Relaxed structures: MgSe

In MgSe, one Mg atom in 27 was replaced by Ag, In or Sb. All runs used one cell of 54 atoms, in which the atoms and the lattice relaxed.

MgSe (Fm-3m), relaxed in sX-LDA (VASP):
{"group": "Fm-3m", "cell": {"a": 5.362}, "sites": [["Mg", "4a", 0, 0, 0], ["Se", "4b", 0, 0, 0.5]]}

Ag substituting for Mg in MgSe (Fm-3m), 1 in 27, relaxed in r2SCAN (our DFT code):
{"group": "Fm-3m", "cell": {"a": 16.432}, "sites": [["Ag", "4a", 0, 0, 0], ["Mg", "24e", 0, 0, 0.3344], ["Mg", "32f", 0.1666, 0.1666, 0.3334], ["Mg", "48h", 0, 0.166, 0.166], ["Se", "4b", 0, 0, 0.5], ["Se", "24e", 0, 0, 0.1694], ["Se", "32f", 0.1667, 0.1667, 0.1667], ["Se", "48i", 0, 0.1668, 0.3332]]}

Ag substituting for Mg in MgSe (Fm-3m), 1 in 27, relaxed in PBEsol (our DFT code):
{"group": "Fm-3m", "cell": {"a": 16.357}, "sites": [["Ag", "4a", 0, 0, 0], ["Mg", "24e", 0, 0, 0.3342], ["Mg", "32f", 0.1666, 0.1666, 0.3334], ["Mg", "48h", 0, 0.166, 0.166], ["Se", "4b", 0, 0, 0.5], ["Se", "24e", 0, 0, 0.1683], ["Se", "32f", 0.1667, 0.1667, 0.1667], ["Se", "48i", 0, 0.1668, 0.3332]]}

In substituting for Mg in MgSe (Fm-3m), 1 in 27, relaxed in r2SCAN (our DFT code):
{"group": "Fm-3m", "cell": {"a": 16.475}, "sites": [["In", "4a", 0, 0, 0], ["Mg", "24e", 0, 0, 0.335], ["Mg", "32f", 0.1667, 0.1667, 0.3333], ["Mg", "48h", 0, 0.1675, 0.1675], ["Se", "4b", 0, 0, 0.5], ["Se", "24e", 0, 0, 0.1712], ["Se", "32f", 0.1666, 0.1666, 0.1666], ["Se", "48i", 0, 0.1667, 0.3333]]}

In substituting for Mg in MgSe (Fm-3m), 1 in 27, relaxed in PBEsol (our DFT code):
{"group": "Fm-3m", "cell": {"a": 16.405}, "sites": [["In", "4a", 0, 0, 0], ["Mg", "24e", 0, 0, 0.3352], ["Mg", "32f", 0.1668, 0.1668, 0.3332], ["Mg", "48h", 0, 0.1675, 0.1675], ["Se", "4b", 0, 0, 0.5], ["Se", "24e", 0, 0, 0.1704], ["Se", "32f", 0.1666, 0.1666, 0.1666], ["Se", "48i", 0, 0.1666, 0.3334]]}

In substituting for Mg in MgSe (Fm-3m), 1 in 27, relaxed in HSE06 (our DFT code):
{"group": "Fm-3m", "cell": {"a": 16.46}, "sites": [["In", "4a", 0, 0, 0], ["Mg", "24e", 0, 0, 0.335], ["Mg", "32f", 0.1667, 0.1667, 0.3333], ["Mg", "48h", 0, 0.1675, 0.1675], ["Se", "4b", 0, 0, 0.5], ["Se", "24e", 0, 0, 0.171], ["Se", "32f", 0.1666, 0.1666, 0.1666], ["Se", "48i", 0, 0.1667, 0.3333]]}

Sb substituting for Mg in MgSe (Fm-3m), 1 in 27, spin-polarized, relaxed in r2SCAN (our DFT code):
{"group": "Fm-3m", "cell": {"a": 16.508}, "sites": [["Mg", "24e", 0, 0, 0.3359], ["Mg", "32f", 0.1667, 0.1667, 0.3333], ["Mg", "48h", 0, 0.1678, 0.1678], ["Sb", "4a", 0, 0, 0], ["Se", "4b", 0, 0, 0.5], ["Se", "24e", 0, 0, 0.1735], ["Se", "32f", 0.1665, 0.1665, 0.1665], ["Se", "48i", 0, 0.1666, 0.3334]]}

Sb substituting for Mg in MgSe (Fm-3m), 1 in 27, spin-polarized, relaxed in PBEsol (our DFT code) (doubtful):
{"group": "Fm-3m", "cell": {"a": 16.436}, "sites": [["Mg", "24e", 0, 0, 0.3363], ["Mg", "32f", 0.1669, 0.1669, 0.3331], ["Mg", "48h", 0, 0.1684, 0.1684], ["Sb", "4a", 0, 0, 0], ["Se", "4b", 0, 0, 0.5], ["Se", "24e", 0, 0, 0.1708], ["Se", "32f", 0.1663, 0.1663, 0.1663], ["Se", "48i", 0, 0.1661, 0.3339]]}
